Relaxed structures: Nb4Mn3Fe

One point defect at a time was put into Nb4Mn3Fe: Nb-on-Mn antisite (site 1 of 2); Nb-on-Mn antisite (site 2 of 2); Fe-on-Nb antisite (next to 4 Fe and 4 Mn). The perfect cell has 32 atoms. Its lattice was held, and the atoms relaxed.

A neutral Nb-on-Mn antisite (site 1 of 2) in Nb4Mn3Fe (Pmmm), 32-atom cell, spin-polarized, relaxed in PBEsol:
{"group": "Fmmm", "cell": {"a": 8.566, "b": 12.123, "c": 17.084}, "sites": [["Fe", "8c", 0, 0.25, 0.25], ["Fe", "8i", 0, 0, 0.2497], ["Mn", "4b", 0, 0, 0.5], ["Mn", "8h", 0, 0.2474, 0.5], ["Mn", "16j", 0.25, 0.25, 0.1269], ["Mn", "16n", 0.2467, 0, 0.3723], ["Nb", "4a", 0, 0, 0], ["Nb", "16k", 0.25, 0.1248, 0.25], ["Nb", "16m", 0, 0.1243, 0.3748], ["Nb", "16m", 0, 0.1272, 0.1263], ["Nb", "16o", 0.2452, 0.1266, 0.5]]}

A neutral Nb-on-Mn antisite (site 1 of 2) in Nb4Mn3Fe (Pmmm), 32-atom cell, spin-polarized, relaxed in r2SCAN (doubtful):
{"group": "Fmmm", "cell": {"a": 8.662, "b": 12.225, "c": 17.259}, "sites": [["Fe", "8c", 0, 0.25, 0.25], ["Fe", "8i", 0, 0, 0.2496], ["Mn", "4b", 0, 0, 0.5], ["Mn", "8h", 0, 0.2473, 0.5], ["Mn", "16j", 0.25, 0.25, 0.1258], ["Mn", "16n", 0.2466, 0, 0.3732], ["Nb", "4a", 0, 0, 0], ["Nb", "16k", 0.25, 0.1248, 0.25], ["Nb", "16m", 0, 0.1242, 0.3748], ["Nb", "16m", 0, 0.1274, 0.1263], ["Nb", "16o", 0.2448, 0.1267, 0.5]]}

A neutral Nb-on-Mn antisite (site 2 of 2) in Nb4Mn3Fe (Pmmm), 32-atom cell, spin-polarized, relaxed in PBEsol:
{"group": "Fmm2", "cell": {"a": 8.566, "b": 12.123, "c": 17.084}, "sites": [["Fe", "8b", 0.25, 0.25, 0.376], ["Fe", "8d", 0.2461, 0, 0.8769], ["Mn", "4a", 0, 0, 0.4988], ["Mn", "4a", 0, 0, 0.751], ["Mn", "4a", 0, 0, 0.9993], ["Mn", "8b", 0.25, 0.25, 0.1239], ["Mn", "8c", 0, 0.2474, 0.7508], ["Mn", "8c", 0, 0.2499, 0.9991], ["Mn", "8d", 0.247, 0, 0.6232], ["Nb", "4a", 0, 0, 0.251], ["Nb", "8c", 0, 0.1243, 0.6243], ["Nb", "8c", 0, 0.1243, 0.8757], ["Nb", "8c", 0, 0.1271, 0.1232], ["Nb", "8c", 0, 0.1272, 0.3769], ["Nb", "16e", 0.2452, 0.1266, 0.7493], ["Nb", "16e", 0.25, 0.1248, 0.5006]]}

A neutral Nb-on-Mn antisite (site 2 of 2) in Nb4Mn3Fe (Pmmm), 32-atom cell, spin-polarized, relaxed in r2SCAN (doubtful):
{"group": "Fmm2", "cell": {"a": 8.662, "b": 12.225, "c": 17.259}, "sites": [["Fe", "8b", 0.25, 0.25, 0.376], ["Fe", "8d", 0.2466, 0, 0.8768], ["Mn", "4a", 0, 0, 0.4997], ["Mn", "4a", 0, 0, 0.7501], ["Mn", "4a", 0, 0, 0.9998], ["Mn", "8b", 0.25, 0.25, 0.124], ["Mn", "8c", 0, 0.2471, 0.7497], ["Mn", "8c", 0, 0.2499, 0.0001], ["Mn", "8d", 0.247, 0, 0.6232], ["Nb", "4a", 0, 0, 0.2509], ["Nb", "8c", 0, 0.1242, 0.6242], ["Nb", "8c", 0, 0.1244, 0.8756], ["Nb", "8c", 0, 0.127, 0.1232], ["Nb", "8c", 0, 0.1278, 0.3773], ["Nb", "16e", 0.245, 0.1269, 0.7492], ["Nb", "16e", 0.25, 0.1249, 0.0007]]}

A neutral Fe-on-Nb antisite (next to 4 Fe and 4 Mn) in Nb4Mn3Fe (Pmmm), 32-atom cell, spin-polarized, relaxed in PBEsol:
{"group": "Fmmm", "cell": {"a": 8.566, "b": 12.123, "c": 17.084}, "sites": [["Fe", "4b", 0, 0, 0.5], ["Fe", "16o", 0.2493, 0.1252, 0], ["Mn", "16k", 0.25, 0.1244, 0.25], ["Mn", "16m", 0, 0.1247, 0.3755], ["Mn", "16m", 0, 0.1249, 0.1236], ["Nb", "4a", 0, 0, 0], ["Nb", "8c", 0, 0.25, 0.25], ["Nb", "8h", 0, 0.2438, 0.5], ["Nb", "8i", 0, 0, 0.2484], ["Nb", "16j", 0.25, 0.25, 0.1255], ["Nb", "16n", 0.2433, 0, 0.3776]]}

A neutral Fe-on-Nb antisite (next to 4 Fe and 4 Mn) in Nb4Mn3Fe (Pmmm), 32-atom cell, spin-polarized, relaxed in r2SCAN (doubtful):
{"group": "Fmmm", "cell": {"a": 8.662, "b": 12.225, "c": 17.259}, "sites": [["Fe", "4b", 0, 0, 0.5], ["Fe", "16o", 0.2488, 0.1247, 0.5], ["Mn", "16k", 0.25, 0.1245, 0.25], ["Mn", "16m", 0, 0.1248, 0.3747], ["Mn", "16m", 0, 0.1249, 0.1245], ["Nb", "4a", 0, 0, 0], ["Nb", "8c", 0, 0.25, 0.25], ["Nb", "8h", 0, 0.2453, 0.5], ["Nb", "8i", 0, 0, 0.2487], ["Nb", "16j", 0.25, 0.25, 0.1257], ["Nb", "16n", 0.2442, 0, 0.3766]]}
